Computed properties of Sr2Ir4CuSb3 (P-4m2)

Sr2Ir4CuSb3 was derived from Sr2Rh4CuSb3 (P-4m2) by replacing Rh by Ir.

VASP relaxed the cell in r2SCAN, with PBE PAW potentials (Cu, Sr_sv, Sb, Ir), a 500 eV cutoff, Gaussian smearing of 0.1 eV. That geometry also served for the hybrid HSE06 (VASP). A copy was also relaxed with PBEsol (GPAW) and the machine-learned potential SevenNet-l3i5.

Computing times, on virtual CPUs of a shared Intel Xeon server
Method | k-points | One run
r2SCAN (VASP) | 7×7×3 | not given
r2SCAN (GPAW) | 7×7×3 | 7 min on 8 CPUs
PBEsol (GPAW) | 7×7×3 | 73 s on 8 CPUs
HSE06 (VASP) | 8×8×4 | not given
SevenNet-l3i5 | n/a | under 1 s on 1 CPU
One run is the wall time to compute the 10-atom cell from scratch, at fixed geometry with those k-points, plus any analysis of its bands, orbitals and charges, which differs between methods. HSE06 (VASP) takes its exact exchange from every second k-point along each axis.

HSE06 tends to make a metal's bands too wide and its moments too large, so a GGA is often nearer to measurement. The density of states is a broadened average over interpolated bands, and can be 20% or more from the value at the Fermi level itself.

Property | r2SCAN | HSE06 | PBEsol | SevenNet-l3i5
Formation energy (eV/atom) | −0.505 | n/a | −0.382 | −0.436
Volume per atom (Å³) | 20.92 | n/a | 20.48 | 21.22
Bulk modulus (GPa) | n/a | n/a | n/a | 113
Density of states at E_F (states/eV per atom) | 0.51 | 0.35 | 0.52 | n/a

It has no band gap in r2SCAN. It has none in HSE06 either.

At 0 K, SevenNet-l3i5 finds no imaginary vibration in a supercell of 40 atoms.

The crystal is tetragonal, P-4m2 (No. 115), with a = 4.366 Å, c = 10.974 Å. Its sites are Cu 1c (1/2, 1/2, 1/2); Sr 2g (0, 1/2, 0.2609); Ir 1a (0, 0, 0), 1b (1/2, 1/2, 0), 2g (1/2, 0, 0.3722); Sb 1d (0, 0, 1/2), 2g (1/2, 0, 0.1361).